Computed properties of MgCdZnSe3 (Imm2)

This crystal was derived from MgCdZnO3 (Imm2; itself made from ZnO by substitution) by replacing O by Se.

How was it computed?
We optimised the atoms and lattice with plane-wave r2SCAN in our DFT code, keeping the symmetry. We then ran the hybrid HSE06 (VASP) on the result.

Computing times, on virtual CPUs of a shared AMD EPYC server
Method | k-points | One run
r2SCAN (our DFT code) | 7×7×7 | 1.9 min on 1 CPU
r2SCAN+D3(BJ) (VASP) | 7×7×7 | not given
HSE06 (VASP) | 4×4×4 | not given
HISS+SOC (our DFT code) | 4×4×4 | 5.3 min on 4 CPUs
One run is the wall time to compute the 6-atom cell from scratch, at fixed geometry with those k-points, plus any analysis of its bands, orbitals and charges, which differs between methods. Semilocal runs correct the energies, forces and stresses of HSE06 (VASP) for a coarse k-mesh, and a single run's time leaves them out.

For the thermal conductivity, force constants were fitted to randomly displaced supercells, with k-meshes of their own, for the phonons' Boltzmann equation with three-phonon, four-phonon and isotope scattering. The crystal is perfect, ordered and at its 0 K volume, and conduction and scattering by electrons are left out. With r2SCAN or PBEsol, half of about 90 measured crystals came within a fifth and nine in ten within a factor of 2, not counting the softest and most anharmonic, for which no value is given. A random alloy can conduct several times less than an ordered one, and tens of times less if its masses differ widely. A learned potential lacks long-range dipole forces, and is typically 10 to 25% from DFT. The HSE06 k-mesh is coarse, which can put its gap about 0.05 eV off.

Where are the atoms?
The crystal is orthorhombic (Imm2). Its primitive cell in POSCAR format:
MgCdZnSe3
1.0
0 -4.1734 0
-4.1671 0 0
2.0836 -2.0867 -8.9241
Se Mg Zn Cd
3 1 1 1
Direct
0.9268 0.5732 0.1464
0.2452 0.2548 0.5096
0.5777 0.9223 0.8446
0.662 0.338 0.6761
0.0021 0.9979 0.9958
0.3363 0.6637 0.3275

What is known of its stability?
At 0 K, r2SCAN finds no imaginary vibration at the zone centre.

What does the calculation predict?
Property | r2SCAN | HSE06
Band gap (eV) | 1.85 | 2.33
Formation energy (eV/atom) | −1.012 | n/a
Volume per atom (Å³) | 25.87 | n/a
Mean lattice thermal conductivity at 300 K (W/(m K)) | 7.13 | n/a

In r2SCAN the gap is direct; the valence edge is mainly Se p; the conduction edge is mainly Se s, Cd s and Zn s. optPBE-vdW typically makes a semiconductor's gap 1.0 eV too narrow. OptPBE-vdW in the program VASP disagrees on the band gap, giving 1.17 eV. Local-orbital PBEsol in the program GPAW disagrees on the band gap, giving 1.18 eV.